BaPtGaSn2 (I4mm)

The starting structure is a calculated one, made by putting other elements into a structure from the Materials Project or the Crystallography Open Database and relaxing it with the learned potential PET-OMat.

Our DFT code relaxed the cell in r2SCAN, with our DFT code's soft PAW datasets, plane waves to 500 eV, Gaussian smearing of 0.1 eV. A copy was also relaxed with PBEsol (our DFT code).

Computing times, on virtual CPUs of a shared AMD EPYC server
Method | k-points | One run
r2SCAN (our DFT code) | 8×8×8 | 87 s on 1 CPU
PBEsol (our DFT code) | 8×8×8 | 53 s on 1 CPU
MS-B86bl (VASP) | 8×8×8 | not given
r2SCAN+SOC (our DFT code) | 8×8×8 | 3.1 min on 1 CPU
HSE06 (our DFT code) | 7×7×7 | 64 s on 6 CPUs
HISS (our DFT code) | 7×7×7 | 81 s on 4 CPUs
One run is the wall time to compute the 5-atom cell from scratch, at fixed geometry with those k-points, plus any analysis of its bands, orbitals and charges, which differs between methods.

The plasma energy is the unscreened one, from the bands' slopes on the Fermi surface, which was sampled on a fine grid of its own, and not on the k-mesh. It is not the plasmon's energy, which is shifted by transitions between bands. Among metals that have been measured, Drude fits to optical data mostly come within 10% of such values for simple and noble metals. They are up to about 40% lower for transition metals and their compounds, and lower still for strongly correlated ones. The mean over directions is a root mean square. Spin-orbit coupling can matter with Pt: in tests on metals with 5d elements, it lowered the plasma energy by 5% typically and 17% at most. The resistivity is only the part that phonons cause in a perfect, ordered crystal, by the Boltzmann equation with harmonic phonons and no thermal expansion. In tests, half of 74 compounds measured 1.1 to 2 times r2SCAN's value, or 1.2 to 2.1 times PBEsol's, in part from their defects. A quarter measured more, carbides often several times as much, and a few about a third less than was computed. Spin-orbit coupling is left out, and can matter with Pt: in tests with Ta, W, Re, Ir and Pt, leaving it out put the resistivity 4 to 36% low. The mean over directions is the inverse of the mean conductivity, and is near a polycrystal's value.

The crystal is tetragonal (I4mm). Its primitive cell in fractional coordinates:
a, b, c = 4.791, 4.791, 6.46 Å; α, β, γ = 111.77°, 111.77°, 90°
Ga 0.4136 0.4136 0.8272
Sn 0.7533 0.2533 0.5066
Sn 0.2533 0.7533 0.5066
Ba 0.9992 0.9992 0.9985
Pt 0.6392 0.6392 0.2785

At 0 K, r2SCAN finds no imaginary vibration in a supercell of 135 atoms.

Method | Formation energy (eV/atom) | Volume per atom (Å³) | Resistivity from phonons at 300 K (mean over directions), in μΩ cm | Drude plasma energy (mean over directions), in eV
r2SCAN | −0.747 | 25.25 | 26.1 | 3.83
PBEsol | −0.736 | 24.56 | 23.6 | 3.83

It has no band gap in r2SCAN. It has none in HSE06 or HISS either.